Crystal record: AgPd4Sn (R3)

This crystal was derived from Pd5Sn (R32) by replacing 20% of the Pd by Ag in an ordered pattern.

Method
The geometry is from r2SCAN (our DFT code, 500 eV cutoff) under symmetry constraints. Single-point runs followed with AM05 (VASP). Values from PBEsol (our DFT code) and the machine-learned potential PET-MAD-S 1.6 follow a separate relaxation.

Computing times, on virtual CPUs of a shared AMD EPYC server
Method | k-points | One run
r2SCAN (our DFT code) | 9×9×9 | 1.8 min on 1 CPU
PBEsol (our DFT code) | 9×9×9 | 72 s on 1 CPU
AM05 (VASP) | 9×9×9 | not given
PET-MAD-S 1.6 | n/a | under 1 s on 1 CPU
One run is the wall time to compute the 6-atom cell from scratch, at fixed geometry with those k-points, plus any analysis of its bands, orbitals and charges, which differs between methods.

The density of states is a broadened average over interpolated bands, and can be 20% or more from the value at the Fermi level itself.

Structure
data_AgPd4Sn
_symmetry_space_group_name_H-M 'R3'
_symmetry_Int_Tables_number 146
_cell_length_a 4.921
_cell_length_b 4.921
_cell_length_c 13.775
_cell_angle_alpha 90
_cell_angle_beta 90
_cell_angle_gamma 120
loop_
_atom_site_label
_atom_site_fract_x
_atom_site_fract_y
_atom_site_fract_z
Ag1 0 0 0.8341
Pd1 0 0 0.1651
Pd2 0.0025 0.6666 0
Sn1 0 0 0.5008

Properties
Property | r2SCAN | PBEsol | PET-MAD-S 1.6 | AM05
Formation energy (eV/atom) | −0.277 | −0.296 | −0.261 | n/a
Volume per atom (Å³) | 16.05 | 15.66 | 16.21 | n/a
Bulk modulus (GPa) | 155 | 171 | 135 | n/a
Density of states within 0.4 eV of E_F (states/eV per atom) | 0.52 | 0.57 | n/a | 0.59
Shear modulus (GPa) | 43 | 49 | 37 | n/a
Debye temperature from elasticity (K) | 259 | 277 | 243 | n/a

It has no band gap in r2SCAN, and the states at the Fermi level are mainly Pd d.

Stability
At 0 K, PBEsol finds no imaginary vibration at the zone centre. Its r2SCAN energy of mixing from Pd5Sn and Ag5Sn in the R32 structure is −3 meV/atom.